Relaxed structures: Mg2NiO3

A uniaxial stress strained Mg2NiO3 along [100]. Positive strain is tensile. Indices refer to the conventional cell of the ordered crystal (Immm). On the cubic axes of the simpler crystal in which Mg and Ni aren't told apart, [100] is of the type <110>. The atoms and the rest of the lattice relaxed, so that the only stress is the imposed one.

Mg2NiO3 (Immm), spin-polarized, relaxed in PBEsol+U (VASP):
{"group": "Immm", "cell": {"a": 2.955, "b": 4.17, "c": 8.827}, "sites": [["Mg", "4i", 0, 0, 0.3349], ["Ni", "2a", 0, 0, 0], ["O", "2d", 0, 0.5, 0], ["O", "4j", 0, 0.5, 0.3344]]}

Mg2NiO3 (Immm), spin-polarized, relaxed in r2SCAN+rVV10 (our DFT code):
{"group": "Immm", "cell": {"a": 2.961, "b": 4.178, "c": 8.84}, "sites": [["Mg", "4i", 0, 0, 0.3349], ["Ni", "2a", 0, 0, 0], ["O", "2d", 0, 0.5, 0], ["O", "4j", 0, 0.5, 0.3321]]}

Mg2NiO3 (Immm), spin-polarized, relaxed in OFR2 (VASP):
{"group": "Immm", "cell": {"a": 2.961, "b": 4.172, "c": 8.82}, "sites": [["Mg", "4i", 0, 0, 0.3352], ["Ni", "2a", 0, 0, 0], ["O", "2d", 0, 0.5, 0], ["O", "4j", 0, 0.5, 0.3324]]}

Mg2NiO3 (Immm), spin-polarized, relaxed in PBE0-1/3 (our DFT code):
{"group": "Immm", "cell": {"a": 2.958, "b": 4.178, "c": 8.844}, "sites": [["Mg", "4i", 0, 0, 0.3345], ["Ni", "2a", 0, 0, 0], ["O", "2d", 0, 0.5, 0], ["O", "4j", 0, 0.5, 0.3322]]}

Mg2NiO3 (started in Immm), spin-polarized, relaxed in LDA (CP2K):
{"group": "C2/m", "cell": {"a": 5.088, "b": 8.777, "c": 5.088, "beta": 109.15}, "sites": [["Mg", "4g", 0, 0.3359, 0], ["Mg", "4h", 0, 0.164, 0.5], ["Ni", "2a", 0, 0, 0], ["Ni", "2d", 0, 0.5, 0.5], ["O", "4i", 0.25, 0.5, 0.25], ["O", "8j", 0.25, 0.3344, 0.75]]}

Mg2NiO3 (Immm), -0.5% uniaxial strain along [100], spin-polarized, relaxed in HSE06 (our DFT code):
{"group": "Immm", "cell": {"a": 2.952, "b": 4.195, "c": 8.875}, "sites": [["Mg", "4i", 0, 0, 0.3348], ["Ni", "2a", 0, 0, 0], ["O", "2d", 0, 0.5, 0], ["O", "4j", 0, 0.5, 0.3322]]}

Mg2NiO3 (Immm), -0.5% uniaxial strain along [100], spin-polarized, relaxed in PBEsol (our DFT code):
{"group": "Immm", "cell": {"a": 2.955, "b": 4.185, "c": 8.841}, "sites": [["Mg", "4i", 0, 0, 0.3356], ["Ni", "2a", 0, 0, 0], ["O", "2d", 0, 0.5, 0], ["O", "4j", 0, 0.5, 0.3332]]}

Mg2NiO3 (Immm), -0.5% uniaxial strain along [100], spin-polarized, relaxed in r2SCAN (our DFT code):
{"group": "Immm", "cell": {"a": 2.953, "b": 4.193, "c": 8.871}, "sites": [["Mg", "4i", 0, 0, 0.335], ["Ni", "2a", 0, 0, 0], ["O", "2d", 0, 0.5, 0], ["O", "4j", 0, 0.5, 0.3321]]}

Mg2NiO3 (Immm), -0.5% uniaxial strain along [100], spin-polarized, relaxed in PBEsol+U (VASP):
{"group": "Immm", "cell": {"a": 2.941, "b": 4.176, "c": 8.835}, "sites": [["Mg", "4i", 0, 0, 0.335], ["Ni", "2a", 0, 0, 0], ["O", "2d", 0, 0.5, 0], ["O", "4j", 0, 0.5, 0.3343]]}

Mg2NiO3 (Immm), -0.5% uniaxial strain along [100], spin-polarized, relaxed in r2SCAN+rVV10 (our DFT code):
{"group": "Immm", "cell": {"a": 2.946, "b": 4.183, "c": 8.85}, "sites": [["Mg", "4i", 0, 0, 0.335], ["Ni", "2a", 0, 0, 0], ["O", "2d", 0, 0.5, 0], ["O", "4j", 0, 0.5, 0.332]]}

Mg2NiO3 (Immm), -0.5% uniaxial strain along [100], spin-polarized, relaxed in OFR2 (VASP):
{"group": "C2/m", "cell": {"a": 5.111, "b": 8.831, "c": 2.946, "beta": 125.19}, "sites": [["Mg", "4g", 0, 0.3353, 0], ["Ni", "2a", 0, 0, 0], ["O", "2d", 0, 0.5, 0.5], ["O", "4h", 0, 0.1677, 0.5]]}

Mg2NiO3 (Immm), -0.5% uniaxial strain along [100], spin-polarized, relaxed in PBE0-1/3 (our DFT code):
{"group": "Immm", "cell": {"a": 2.943, "b": 4.183, "c": 8.851}, "sites": [["Mg", "4i", 0, 0, 0.3346], ["Ni", "2a", 0, 0, 0], ["O", "2d", 0, 0.5, 0], ["O", "4j", 0, 0.5, 0.3321]]}

Mg2NiO3 (Immm), -1% uniaxial strain along [100], spin-polarized, relaxed in HSE06 (our DFT code):
{"group": "Immm", "cell": {"a": 2.938, "b": 4.2, "c": 8.884}, "sites": [["Mg", "4i", 0, 0, 0.3348], ["Ni", "2a", 0, 0, 0], ["O", "2d", 0, 0.5, 0], ["O", "4j", 0, 0.5, 0.3321]]}

Mg2NiO3 (Immm), -1% uniaxial strain along [100], spin-polarized, relaxed in PBEsol (our DFT code):
{"group": "Immm", "cell": {"a": 2.941, "b": 4.189, "c": 8.853}, "sites": [["Mg", "4i", 0, 0, 0.3356], ["Ni", "2a", 0, 0, 0], ["O", "2d", 0, 0.5, 0], ["O", "4j", 0, 0.5, 0.3331]]}

Mg2NiO3 (Immm), -1% uniaxial strain along [100], spin-polarized, relaxed in r2SCAN (our DFT code):
{"group": "Immm", "cell": {"a": 2.938, "b": 4.198, "c": 8.88}, "sites": [["Mg", "4i", 0, 0, 0.335], ["Ni", "2a", 0, 0, 0], ["O", "2d", 0, 0.5, 0], ["O", "4j", 0, 0.5, 0.332]]}

Mg2NiO3 (Immm), -1% uniaxial strain along [100], spin-polarized, relaxed in PBEsol+U (VASP):
{"group": "Immm", "cell": {"a": 2.926, "b": 4.181, "c": 8.843}, "sites": [["Mg", "4i", 0, 0, 0.335], ["Ni", "2a", 0, 0, 0], ["O", "2d", 0, 0.5, 0], ["O", "4j", 0, 0.5, 0.3343]]}

Mg2NiO3 (Immm), -1% uniaxial strain along [100], spin-polarized, relaxed in r2SCAN+rVV10 (our DFT code):
{"group": "Immm", "cell": {"a": 2.931, "b": 4.187, "c": 8.859}, "sites": [["Mg", "4i", 0, 0, 0.335], ["Ni", "2a", 0, 0, 0], ["O", "2d", 0, 0.5, 0], ["O", "4j", 0, 0.5, 0.3319]]}

Mg2NiO3 (Immm), -1% uniaxial strain along [100], spin-polarized, relaxed in OFR2 (VASP):
{"group": "C2/m", "cell": {"a": 5.106, "b": 8.843, "c": 2.931, "beta": 125.03}, "sites": [["Mg", "4g", 0, 0.3353, 0], ["Ni", "2a", 0, 0, 0], ["O", "2d", 0, 0.5, 0.5], ["O", "4h", 0, 0.1678, 0.5]]}

Mg2NiO3 (Immm), -1% uniaxial strain along [100], spin-polarized, relaxed in PBE0-1/3 (our DFT code):
{"group": "Immm", "cell": {"a": 2.928, "b": 4.188, "c": 8.859}, "sites": [["Mg", "4i", 0, 0, 0.3346], ["Ni", "2a", 0, 0, 0], ["O", "2d", 0, 0.5, 0], ["O", "4j", 0, 0.5, 0.332]]}

Mg2NiO3 (Immm), -1.5% uniaxial strain along [100], spin-polarized, relaxed in HSE06 (our DFT code):
{"group": "Immm", "cell": {"a": 2.923, "b": 4.205, "c": 8.892}, "sites": [["Mg", "4i", 0, 0, 0.3348], ["Ni", "2a", 0, 0, 0], ["O", "2d", 0, 0.5, 0], ["O", "4j", 0, 0.5, 0.332]]}

Mg2NiO3 (Immm), -1.5% uniaxial strain along [100], spin-polarized, relaxed in PBEsol (our DFT code):
{"group": "Immm", "cell": {"a": 2.926, "b": 4.193, "c": 8.865}, "sites": [["Mg", "4i", 0, 0, 0.3357], ["Ni", "2a", 0, 0, 0], ["O", "2d", 0, 0.5, 0], ["O", "4j", 0, 0.5, 0.333]]}

Mg2NiO3 (Immm), -1.5% uniaxial strain along [100], spin-polarized, relaxed in r2SCAN (our DFT code):
{"group": "Immm", "cell": {"a": 2.923, "b": 4.202, "c": 8.89}, "sites": [["Mg", "4i", 0, 0, 0.3351], ["Ni", "2a", 0, 0, 0], ["O", "2d", 0, 0.5, 0], ["O", "4j", 0, 0.5, 0.3319]]}

Mg2NiO3 (Immm), -1.5% uniaxial strain along [100], spin-polarized, relaxed in PBEsol+U (VASP):
{"group": "Immm", "cell": {"a": 2.911, "b": 4.186, "c": 8.852}, "sites": [["Mg", "4i", 0, 0, 0.335], ["Ni", "2a", 0, 0, 0], ["O", "2d", 0, 0.5, 0], ["O", "4j", 0, 0.5, 0.3342]]}

Mg2NiO3 (Immm), -1.5% uniaxial strain along [100], spin-polarized, relaxed in r2SCAN+rVV10 (our DFT code):
{"group": "Immm", "cell": {"a": 2.916, "b": 4.191, "c": 8.87}, "sites": [["Mg", "4i", 0, 0, 0.3351], ["Ni", "2a", 0, 0, 0], ["O", "2d", 0, 0.5, 0], ["O", "4j", 0, 0.5, 0.3318]]}

Mg2NiO3 (Immm), -1.5% uniaxial strain along [100], spin-polarized, relaxed in OFR2 (VASP):
{"group": "Immm", "cell": {"a": 2.916, "b": 4.185, "c": 8.854}, "sites": [["Mg", "4i", 0, 0, 0.3354], ["Ni", "2a", 0, 0, 0], ["O", "2d", 0, 0.5, 0], ["O", "4j", 0, 0.5, 0.3321]]}

Mg2NiO3 (Immm), -1.5% uniaxial strain along [100], spin-polarized, relaxed in PBE0-1/3 (our DFT code):
{"group": "Immm", "cell": {"a": 2.913, "b": 4.193, "c": 8.868}, "sites": [["Mg", "4i", 0, 0, 0.3346], ["Ni", "2a", 0, 0, 0], ["O", "2d", 0, 0.5, 0], ["O", "4j", 0, 0.5, 0.332]]}

Mg2NiO3 (Immm), -1.5% uniaxial strain along [100], spin-polarized, relaxed in LDA (CP2K):
{"group": "Immm", "cell": {"a": 2.905, "b": 4.158, "c": 8.814}, "sites": [["Mg", "4i", 0, 0, 0.3361], ["Ni", "2a", 0, 0, 0], ["O", "2d", 0, 0.5, 0], ["O", "4j", 0, 0.5, 0.334]]}

Mg2NiO3 (Immm), -1.5% uniaxial strain along [100], other dimensions held, spin-polarized, relaxed in HSE06 (our DFT code):
{"group": "Immm", "cell": {"a": 2.923, "b": 4.19, "c": 8.868}, "sites": [["Mg", "4i", 0, 0, 0.3348], ["Ni", "2a", 0, 0, 0], ["O", "2d", 0, 0.5, 0], ["O", "4j", 0, 0.5, 0.332]]}

Mg2NiO3 (Immm), -1.5% uniaxial strain along [100], other dimensions held, spin-polarized, relaxed in PBEsol (our DFT code):
{"group": "Immm", "cell": {"a": 2.926, "b": 4.18, "c": 8.83}, "sites": [["Mg", "4i", 0, 0, 0.3356], ["Ni", "2a", 0, 0, 0], ["O", "2d", 0, 0.5, 0], ["O", "4j", 0, 0.5, 0.333]]}

Mg2NiO3 (Immm), -1.5% uniaxial strain along [100], other dimensions held, spin-polarized, relaxed in r2SCAN (our DFT code):
{"group": "Immm", "cell": {"a": 2.923, "b": 4.188, "c": 8.862}, "sites": [["Mg", "4i", 0, 0, 0.335], ["Ni", "2a", 0, 0, 0], ["O", "2d", 0, 0.5, 0], ["O", "4j", 0, 0.5, 0.3319]]}

Mg2NiO3 (Immm), -1.5% uniaxial strain along [100], other dimensions held, spin-polarized, relaxed in PBEsol+U (VASP):
{"group": "Immm", "cell": {"a": 2.911, "b": 4.17, "c": 8.827}, "sites": [["Mg", "4i", 0, 0, 0.335], ["Ni", "2a", 0, 0, 0], ["O", "2d", 0, 0.5, 0], ["O", "4j", 0, 0.5, 0.3342]]}

Mg2NiO3 (Immm), -1.5% uniaxial strain along [100], other dimensions held, spin-polarized, relaxed in r2SCAN+rVV10 (our DFT code):
{"group": "Immm", "cell": {"a": 2.916, "b": 4.178, "c": 8.84}, "sites": [["Mg", "4i", 0, 0, 0.335], ["Ni", "2a", 0, 0, 0], ["O", "2d", 0, 0.5, 0], ["O", "4j", 0, 0.5, 0.3318]]}

Mg2NiO3 (Immm), -1.5% uniaxial strain along [100], other dimensions held, spin-polarized, relaxed in OFR2 (VASP):
{"group": "C2/m", "cell": {"a": 5.09, "b": 8.82, "c": 2.916, "beta": 124.95}, "sites": [["Mg", "4g", 0, 0.3353, 0], ["Ni", "2a", 0, 0, 0], ["O", "2d", 0, 0.5, 0.5], ["O", "4h", 0, 0.168, 0.5]]}

Mg2NiO3 (Immm), -1.5% uniaxial strain along [100], other dimensions held, spin-polarized, relaxed in PBE0-1/3 (our DFT code):
{"group": "Immm", "cell": {"a": 2.913, "b": 4.178, "c": 8.844}, "sites": [["Mg", "4i", 0, 0, 0.3346], ["Ni", "2a", 0, 0, 0], ["O", "2d", 0, 0.5, 0], ["O", "4j", 0, 0.5, 0.3319]]}
